Relaxed structures: V2MoFe

Films of V2MoFe with (110) faces were cut to different thicknesses. Each has the bulk's composition, and bare surfaces. The in-plane lattice was held at the bulk's, and all atoms relaxed.

The (110) surface of V2MoFe (Fm-3m), 4.1 Å film, relaxed in r2SCAN:
8
Lattice="4.1733 0 0 0 5.902 0 0 0 15.0739" pbc="T T F"
Mo 2.087 2.951 6.454
V 0 1.416 6.611
V 0 4.486 6.611
Fe 2.087 0 6.752
Fe 0 2.951 8.322
V 2.087 1.535 8.463
V 2.087 4.367 8.463
Mo 0 0 8.62

The (110) surface of V2MoFe (Fm-3m), 4.1 Å film, relaxed in PBEsol:
8
Lattice="4.1479 0 0 0 5.866 0 0 0 15.0739" pbc="T T F"
Mo 2.074 2.933 6.46
V 0 1.413 6.618
V 0 4.453 6.618
Fe 2.074 0 6.744
Fe 0 2.933 8.33
V 2.074 1.52 8.456
V 2.074 4.346 8.456
Mo 0 0 8.614

The (110) surface of V2MoFe (Fm-3m), 6.2 Å film, relaxed in r2SCAN:
12
Lattice="4.1733 0 0 0 5.902 0 0 0 17.1479" pbc="T T F"
V 0 1.44 6.543
Mo 2.087 2.951 6.478
V 0 4.462 6.543
Fe 2.087 0 6.676
Mo 0 0 8.574
V 2.087 1.515 8.574
Fe 0 2.951 8.574
V 2.087 4.387 8.574
Fe 2.087 0 10.472
V 0 1.44 10.605
V 0 4.462 10.605
Mo 2.087 2.951 10.67

The (110) surface of V2MoFe (Fm-3m), 6.2 Å film, relaxed in PBEsol:
12
Lattice="4.1479 0 0 0 5.866 0 0 0 17.1479" pbc="T T F"
Mo 2.074 2.933 6.488
V 0 1.438 6.56
V 0 4.428 6.56
Fe 2.074 0 6.681
Mo 0 0 8.574
V 2.074 1.507 8.574
Fe 0 2.933 8.574
V 2.074 4.359 8.574
Fe 2.074 0 10.467
V 0 1.438 10.588
V 0 4.428 10.588
Mo 2.074 2.933 10.66

The (110) surface of V2MoFe (Fm-3m), 8.3 Å film, relaxed in r2SCAN:
16
Lattice="4.1733 0 0 0 5.902 0 0 0 19.2218" pbc="T T F"
V 0 1.449 6.55
Mo 2.087 2.951 6.455
V 0 4.453 6.55
Fe 2.087 0 6.678
V 2.087 1.486 8.527
Fe 0 2.951 8.523
V 2.087 4.416 8.527
Mo 0 0 8.609
Mo 2.087 2.951 10.613
Fe 2.087 0 10.699
V 0 1.465 10.695
V 0 4.437 10.695
Fe 0 2.951 12.544
V 2.087 1.502 12.672
V 2.087 4.4 12.672
Mo 0 0 12.767

The (110) surface of V2MoFe (Fm-3m), 8.3 Å film, relaxed in PBEsol:
16
Lattice="4.1479 0 0 0 5.866 0 0 0 19.2218" pbc="T T F"
Mo 2.074 2.933 6.473
V 0 1.444 6.573
V 0 4.422 6.573
Fe 2.074 0 6.684
V 2.074 1.477 8.535
Fe 0 2.933 8.535
V 2.074 4.389 8.535
Mo 0 0 8.614
Mo 2.074 2.933 10.608
Fe 2.074 0 10.687
V 0 1.456 10.687
V 0 4.41 10.687
Fe 0 2.933 12.538
V 2.074 1.489 12.649
V 2.074 4.377 12.649
Mo 0 0 12.749
